Relaxed structures: In3GaAlSb5

Films of In3GaAlSb5 with (11-20) faces were cut to different thicknesses. Each has the bulk's composition, and bare surfaces. Indices refer to the conventional cell of the ordered crystal (R3m). The in-plane lattice was held at the bulk's, and all atoms relaxed.

The (11-20) surface of In3GaAlSb5 (R3m), 4.5 Å film, relaxed in r2SCAN:
20
Lattice="18.6761 0.0036 0 -1.0971 7.7576 0 0 0 15.2518" pbc="T T F"
Sb 17.273 1.206 6.122
Sb 1.969 4.424 6.097
Sb 5.315 7.633 6.097
Sb 9.858 3.022 6.335
Sb 13.077 5.95 6.377
Ga 14.999 0.543 7.278
In -0.481 3.617 7.262
In 2.87 6.831 7.278
In 7.351 2.218 7.365
Al 10.72 5.3 7.404
Al 11.269 1.421 7.848
In 6.802 6.097 7.886
In 3.419 2.952 7.973
Ga 14.451 4.422 7.974
In -1.03 7.495 7.99
Sb 13.625 2.072 8.874
Sb 9.309 6.901 8.916
Sb 16.725 5.085 9.13
Sb 2.518 0.545 9.155
Sb 5.864 3.754 9.155

The (11-20) surface of In3GaAlSb5 (R3m), 4.5 Å film, relaxed in PBEsol:
20
Lattice="18.5688 0.0006 0 -1.092 7.7219 0 0 0 15.2518" pbc="T T F"
Sb 17.168 1.207 6.123
Sb 1.955 4.406 6.099
Sb 5.287 7.586 6.1
Sb 9.798 3.007 6.31
Sb 12.991 5.938 6.357
Ga 14.906 0.549 7.294
In -0.474 3.599 7.278
In 2.863 6.79 7.297
In 7.318 2.193 7.369
Al 10.657 5.267 7.418
Al 11.203 1.406 7.833
In 6.772 6.054 7.883
In 3.409 2.929 7.955
Ga 14.36 4.41 7.957
In -1.02 7.46 7.974
Sb 13.537 2.077 8.895
Sb 9.252 6.868 8.942
Sb 16.622 5.068 9.129
Sb 2.501 0.545 9.153
Sb 5.833 3.725 9.152

The (11-20) surface of In3GaAlSb5 (R3m), 6.8 Å film, relaxed in r2SCAN:
30
Lattice="18.6761 0.0036 0 -1.0971 7.7576 0 0 0 17.5035" pbc="T T F"
Sb 2.161 4.205 6.135
Sb 5.578 7.352 6.149
Sb 17.385 1.052 6.153
Sb 10.131 2.778 6.349
Sb 13.215 5.82 6.366
In -0.517 3.668 6.846
In 7.422 2.199 6.906
In 2.891 6.828 6.856
Ga 14.947 0.563 7.012
Al 10.722 5.268 7.073
In 18.303 0.205 8.752
Sb 2.489 0.557 8.752
Al 10.931 1.789 8.752
Sb 13.62 2.102 8.752
In 3.016 3.373 8.752
Sb 5.88 3.695 8.752
Ga 14.023 4.808 8.752
Sb 16.69 5.157 8.752
In 6.466 6.49 8.752
Sb 9.339 6.837 8.752
Al 10.722 5.268 10.43
Ga 14.947 0.563 10.492
In 7.422 2.199 10.597
In 2.891 6.828 10.647
In -0.517 3.668 10.657
Sb 13.215 5.82 11.137
Sb 10.131 2.778 11.154
Sb 17.385 1.052 11.35
Sb 2.161 4.205 11.369
Sb 5.578 7.352 11.354

The (11-20) surface of In3GaAlSb5 (R3m), 6.8 Å film, relaxed in PBEsol:
30
Lattice="18.5688 0.0006 0 -1.092 7.7219 0 0 0 17.5035" pbc="T T F"
Sb 2.153 4.182 6.144
Sb 17.295 1.04 6.157
Sb 5.548 7.309 6.16
Sb 10.081 2.752 6.344
Sb 13.153 5.789 6.363
In 7.386 2.179 6.933
In -0.509 3.648 6.874
In 2.874 6.793 6.885
Ga 14.867 0.559 7.033
Al 10.672 5.231 7.105
In 18.178 0.214 8.752
Sb 2.461 0.567 8.752
Al 10.846 1.794 8.752
Sb 13.529 2.097 8.752
In 2.987 3.374 8.752
Sb 5.841 3.683 8.752
Ga 13.911 4.794 8.752
Sb 16.577 5.136 8.752
In 6.42 6.47 8.752
Sb 9.278 6.814 8.752
Al 10.672 5.231 10.399
Ga 14.867 0.559 10.471
In 7.386 2.179 10.571
In -0.509 3.648 10.629
In 2.874 6.793 10.618
Sb 13.153 5.789 11.14
Sb 10.081 2.752 11.16
Sb 17.295 1.04 11.346
Sb 5.548 7.309 11.343
Sb 2.153 4.182 11.36

The (11-20) surface of In3GaAlSb5 (R3m), 9.0 Å film, relaxed in r2SCAN:
40
Lattice="18.6761 0.0036 0 -1.0971 7.7576 0 0 0 19.7553" pbc="T T F"
Sb 2.15 4.208 6.04
Sb 5.591 7.367 6.048
Sb 17.337 1.071 6.066
Sb 10.129 2.784 6.37
Sb 13.23 5.816 6.418
In -0.466 3.603 6.937
In 2.969 6.756 6.929
In 7.46 2.131 7.035
Ga 14.98 0.54 7.124
Al 10.775 5.225 7.218
In 18.426 0.096 8.514
In 3.114 3.254 8.542
In 6.554 6.391 8.545
Al 10.978 1.714 8.682
Ga 14.136 4.725 8.698
Sb 2.567 0.48 8.79
Sb 13.654 2.052 8.845
Sb 5.932 3.64 8.835
Sb 16.776 5.093 8.838
Sb 9.383 6.788 8.842
Sb 17.324 1.214 10.917
Sb 9.932 2.909 10.913
Sb 13.105 5.93 10.91
Sb 5.384 7.519 10.92
Sb 2.018 4.359 10.966
Ga 14.684 0.846 11.057
Al 10.43 5.593 11.073
In 7.103 2.512 11.21
In 17.878 3.975 11.241
In 2.566 7.133 11.213
Al 11.324 1.346 12.538
Ga 14.431 4.418 12.631
In 6.912 6.01 12.72
In 3.518 2.878 12.827
In -1.014 7.482 12.818
Sb 13.779 1.938 13.337
Sb 9.58 6.663 13.385
Sb 2.699 0.329 13.715
Sb 6.139 3.488 13.707
Sb 16.788 4.95 13.689

The (11-20) surface of In3GaAlSb5 (R3m), 9.0 Å film, relaxed in PBEsol:
40
Lattice="18.5688 0.0006 0 -1.092 7.7219 0 0 0 19.7553" pbc="T T F"
Sb 17.24 1.064 6.07
Sb 2.139 4.188 6.05
Sb 5.557 7.333 6.058
Sb 10.07 2.769 6.364
Sb 13.163 5.787 6.421
In -0.454 3.577 6.976
In 2.958 6.716 6.968
In 7.423 2.11 7.076
Ga 14.901 0.533 7.156
Al 10.728 5.184 7.271
In 18.317 0.094 8.508
In 3.091 3.242 8.541
In 6.511 6.362 8.543
Al 10.901 1.715 8.679
Ga 14.047 4.702 8.699
Sb 2.549 0.481 8.807
Sb 13.568 2.044 8.862
Sb 5.892 3.625 8.856
Sb 16.678 5.068 8.858
Sb 9.319 6.766 8.861
Sb 17.224 1.207 10.897
Sb 9.865 2.905 10.895
Sb 2.003 4.342 10.948
Sb 13.022 5.905 10.893
Sb 5.346 7.486 10.9
Ga 14.593 0.841 11.057
Al 10.355 5.576 11.076
In 7.057 2.501 11.213
In 17.771 3.955 11.247
In 2.545 7.103 11.214
Al 11.274 1.323 12.484
Ga 14.355 4.394 12.6
In 6.877 5.971 12.679
In 3.504 2.855 12.787
In -1 7.438 12.779
Sb 13.709 1.926 13.334
Sb 9.524 6.63 13.391
Sb 2.685 0.328 13.705
Sb 6.103 3.472 13.697
Sb 16.694 4.925 13.685
